Trigonal AcScTeO6 from first principles

The starting structure is a calculated one from the Alexandria database (agm005078197).

We optimised the atoms and lattice with plane-wave HSE06 in our DFT code, keeping the symmetry. We then ran LMBJ (VASP) on the result. For comparison we relaxed it with r2SCAN (our DFT code) and the machine-learned potential MACE-MPA-0+D3(BJ).

Computing times, on virtual CPUs of a shared AMD EPYC server
Method | k-points | One run
HSE06 (our DFT code) | 5×5×5 | 97 s on 4 CPUs
r2SCAN (our DFT code) | 5×5×5 | 35 s on 1 CPU
LMBJ (VASP) | 5×5×5 | not given
revTPSS (VASP) | 5×5×5 | not given
r2SCANh (our DFT code) | 3×3×3 | 91 s on 1 CPU
HSE06+BSE (VASP) | 5×5×4 | not given
MACE-MPA-0+D3(BJ) | n/a | under 1 s on 1 CPU
One run is the wall time to compute the 9-atom cell from scratch, at fixed geometry with those k-points, plus any analysis of its bands, orbitals and charges, which differs between methods. Semilocal runs correct the energies, forces and stresses of r2SCANh (our DFT code) for a coarse k-mesh, and a single run's time leaves them out. The time of a method with +BSE in its name includes its semilocal bands and screening, but not the run whose gap it borrows.

Spin-orbit coupling is left out of the properties listed below, though the crystal holds Ac and Te. LMBJ is a local form of the modified Becke-Johnson model potential for band gaps.

The crystal is trigonal (P312). Its primitive cell in extended XYZ format, in Å:
9
Lattice="0 4.6429 2.6806 0 -4.6429 2.6806 5.3039 0 0" pbc="T T T"
O 4.214 1.419 1.103
O 4.214 2.978 3.358
O 4.214 0.245 3.581
O 1.089 1.419 4.259
O 1.089 2.978 2.003
O 1.089 0.245 1.78
Sc 0 0 0
Te 0 1.548 2.681
Ac 2.652 -1.548 2.681

Ac has 6 O at 2.54 Å; Sc has 6 O at 2.10 Å; Te has 6 O at 1.92 Å.

At 0 K, HSE06 finds no imaginary vibration at the zone centre.

Property | Method and value
Band gap (eV) | HSE06 gives 4.88, r2SCAN gives 3.66, LMBJ gives 5.15
Formation energy (eV/atom) | HSE06 gives −2.604, r2SCAN gives −2.736, MACE-MPA-0+D3(BJ) gives −2.734
Volume per atom (Å³) | HSE06 gives 14.67, r2SCAN gives 14.75, MACE-MPA-0+D3(BJ) gives 14.70
Bulk modulus (GPa) | MACE-MPA-0+D3(BJ) gives 124
Harmonic-mean electron mass (m_e) | r2SCAN gives 0.537, LMBJ gives 0.896
Harmonic-mean hole mass (m_e) | r2SCAN gives 1.65
Shear modulus (GPa) | MACE-MPA-0+D3(BJ) gives 52
Debye temperature from elasticity (K) | MACE-MPA-0+D3(BJ) gives 395

In HSE06 the gap is direct. Excitons were added by the Bethe-Salpeter equation (HSE06+BSE, in VASP), on PBEsol bands moved rigidly to the gap of HSE06. The equation's k-mesh and limited bands can put its refractive index 5% off, or 10% near the absorption edge. HSE06's gap is often 1 to 3 eV too narrow in a wide-gap crystal, and about 1 eV in a thin film, which puts the excitons too low by as much, and an index up to 15% too high. In HSE06+BSE, the mean refractive index at 589 nm is 2.01.